Relaxed structures: PbSnSe2

A uniaxial stress strained PbSnSe2 along [010]. Positive strain is tensile. Indices refer to the conventional cell of the ordered crystal (Amm2). The atoms and the rest of the lattice relaxed, so that the only stress is the imposed one.

PbSnSe2 (Amm2), unstable to distortion according to a learned potential, relaxed in r2SCAN+rVV10 (VASP):
{"group": "Amm2", "cell": {"a": 4.325, "b": 4.271, "c": 11.909}, "sites": [["Pb", "2b", 0.5, 0, 0.6212], ["Se", "2a", 0, 0, 0.1466], ["Se", "2b", 0.5, 0, 0.862], ["Sn", "2a", 0, 0, 0.3702]]}

PbSnSe2 (Amm2), unstable to distortion according to a learned potential, relaxed in rev-vdW-DF2 (Quantum ESPRESSO):
{"group": "Amm2", "cell": {"a": 4.365, "b": 4.277, "c": 11.896}, "sites": [["Pb", "2b", 0.5, 0, 0.6224], ["Se", "2a", 0, 0, 0.1428], ["Se", "2b", 0.5, 0, 0.8647], ["Sn", "2a", 0, 0, 0.37]]}

PbSnSe2 (Amm2), unstable to distortion according to a learned potential, relaxed in LDA (SIESTA):
{"group": "Amm2", "cell": {"a": 4.305, "b": 4.206, "c": 11.571}, "sites": [["Pb", "2b", 0.5, 0, 0.6167], ["Se", "2a", 0, 0, 0.1415], ["Se", "2b", 0.5, 0, 0.8677], ["Sn", "2a", 0, 0, 0.374]]}

PbSnSe2 (Amm2), -1% uniaxial strain along [010], relaxed in r2SCAN+rVV10 (VASP):
{"group": "Amm2", "cell": {"a": 4.349, "b": 4.228, "c": 11.911}, "sites": [["Pb", "2b", 0.5, 0, 0.6208], ["Se", "2a", 0, 0, 0.1467], ["Se", "2b", 0.5, 0, 0.862], ["Sn", "2a", 0, 0, 0.3704]]}

PbSnSe2 (Amm2), -1% uniaxial strain along [010], relaxed in rev-vdW-DF2 (Quantum ESPRESSO):
{"group": "Amm2", "cell": {"a": 4.391, "b": 4.235, "c": 11.894}, "sites": [["Pb", "2b", 0.5, 0, 0.6221], ["Se", "2a", 0, 0, 0.1428], ["Se", "2b", 0.5, 0, 0.8649], ["Sn", "2a", 0, 0, 0.3702]]}

PbSnSe2 (Amm2), -1% uniaxial strain along [010], relaxed in LDA (SIESTA):
{"group": "Amm2", "cell": {"a": 4.333, "b": 4.164, "c": 11.572}, "sites": [["Pb", "2b", 0.5, 0, 0.6164], ["Se", "2a", 0, 0, 0.1415], ["Se", "2b", 0.5, 0, 0.868], ["Sn", "2a", 0, 0, 0.3741]]}

PbSnSe2 (Amm2), +1% uniaxial strain along [010], relaxed in r2SCAN+rVV10 (VASP):
{"group": "Amm2", "cell": {"a": 4.3, "b": 4.313, "c": 11.906}, "sites": [["Pb", "2b", 0.5, 0, 0.3784], ["Se", "2a", 0, 0, 0.8535], ["Se", "2b", 0.5, 0, 0.1381], ["Sn", "2a", 0, 0, 0.63]]}

PbSnSe2 (Amm2), +1% uniaxial strain along [010], relaxed in rev-vdW-DF2 (Quantum ESPRESSO):
{"group": "Amm2", "cell": {"a": 4.34, "b": 4.32, "c": 11.901}, "sites": [["Pb", "2b", 0.5, 0, 0.6228], ["Se", "2a", 0, 0, 0.1429], ["Se", "2b", 0.5, 0, 0.8646], ["Sn", "2a", 0, 0, 0.3698]]}

PbSnSe2 (Amm2), +1% uniaxial strain along [010], relaxed in LDA (SIESTA):
{"group": "Amm2", "cell": {"a": 4.278, "b": 4.248, "c": 11.569}, "sites": [["Pb", "2b", 0.5, 0, 0.6171], ["Se", "2a", 0, 0, 0.1415], ["Se", "2b", 0.5, 0, 0.8676], ["Sn", "2a", 0, 0, 0.3739]]}

PbSnSe2 (Amm2), +2% uniaxial strain along [010], relaxed in r2SCAN+rVV10 (VASP):
{"group": "Amm2", "cell": {"a": 4.277, "b": 4.356, "c": 11.903}, "sites": [["Pb", "2b", 0.5, 0, 0.378], ["Se", "2a", 0, 0, 0.8537], ["Se", "2b", 0.5, 0, 0.1381], ["Sn", "2a", 0, 0, 0.6302]]}

PbSnSe2 (Amm2), +2% uniaxial strain along [010], relaxed in rev-vdW-DF2 (Quantum ESPRESSO):
{"group": "Amm2", "cell": {"a": 4.315, "b": 4.363, "c": 11.902}, "sites": [["Pb", "2b", 0.5, 0, 0.3768], ["Se", "2a", 0, 0, 0.8572], ["Se", "2b", 0.5, 0, 0.1356], ["Sn", "2a", 0, 0, 0.6304]]}

PbSnSe2 (Amm2), +2% uniaxial strain along [010], relaxed in LDA (SIESTA):
{"group": "Amm2", "cell": {"a": 4.253, "b": 4.29, "c": 11.565}, "sites": [["Pb", "2b", 0.5, 0, 0.3826], ["Se", "2a", 0, 0, 0.8586], ["Se", "2b", 0.5, 0, 0.1325], ["Sn", "2a", 0, 0, 0.6263]]}

PbSnSe2 (Amm2), +2% uniaxial strain along [010], other dimensions held, relaxed in r2SCAN+rVV10 (VASP):
{"group": "Amm2", "cell": {"a": 4.325, "b": 4.356, "c": 11.908}, "sites": [["Pb", "2b", 0.5, 0, 0.377], ["Se", "2a", 0, 0, 0.8543], ["Se", "2b", 0.5, 0, 0.1378], ["Sn", "2a", 0, 0, 0.6309]]}

PbSnSe2 (Amm2), +2% uniaxial strain along [010], other dimensions held, relaxed in rev-vdW-DF2 (Quantum ESPRESSO):
{"group": "Amm2", "cell": {"a": 4.365, "b": 4.363, "c": 11.898}, "sites": [["Pb", "2b", 0.5, 0, 0.624], ["Se", "2a", 0, 0, 0.1421], ["Se", "2b", 0.5, 0, 0.8649], ["Sn", "2a", 0, 0, 0.369]]}

PbSnSe2 (Amm2), +2% uniaxial strain along [010], other dimensions held, relaxed in LDA (SIESTA):
{"group": "Amm2", "cell": {"a": 4.305, "b": 4.29, "c": 11.571}, "sites": [["Pb", "2b", 0.5, 0, 0.6186], ["Se", "2a", 0, 0, 0.1404], ["Se", "2b", 0.5, 0, 0.8681], ["Sn", "2a", 0, 0, 0.373]]}
